Crystal record: SnBiSbSe4 (I-4m2)

This crystal was derived from SnBiSbTe4 (I-4m2; itself made from GeSb2Te4 by substitution) by replacing Te by Se.

How was it computed?
We optimised the atoms and lattice with plane-wave PBE in GPAW, keeping the symmetry. For comparison we relaxed it with the machine-learned potential PET-OMAD-S.

Computing times, on virtual CPUs of a shared server
Method | k-points | One run
PBE (GPAW) | 5×5×5 | 4.6 min on 2 CPUs
SCAN (VASP) | 5×5×5 | not given
PET-OMAD-S | n/a | under 1 s on 1 CPU
One run is the wall time to compute the 7-atom cell from scratch, at fixed geometry with those k-points, plus any analysis of its bands, orbitals and charges, which differs between methods.

A machine-learned potential finds that this structure, once disturbed, distorts and gains at least 24 meV per atom.

Where are the atoms?
{"space_group": "I-4m2 (No. 119)", "abc_angstrom": [5.903, 5.903, 11.685], "angles": [90, 90, 90], "sites": [["Sn", "2a", 0, 0, 0], ["Sb", "2b", 0, 0, 0.5], ["Se", "4f", 0, 0.5, 0.0033], ["Se", "4e", 0, 0, 0.2572], ["Bi", "2d", 0.5, 0, 0.25]]}

Sn has 6 Se at 2.95 to 3.01 Å; Bi has 6 Se at 2.95 to 2.96 Å; Sb has 6 Se at 2.84 to 2.95 Å.

What does the calculation predict?
Method | Formation energy (eV/atom) | Volume per atom (Å³)
PBE | −0.260 | 29.08
PET-OMAD-S | −0.273 | 27.37

It has no band gap in PBE.

What is known of its stability?
At 0 K, PET-OMAD-S finds it unstable, with imaginary vibration at the zone centre (down to 64i cm⁻¹).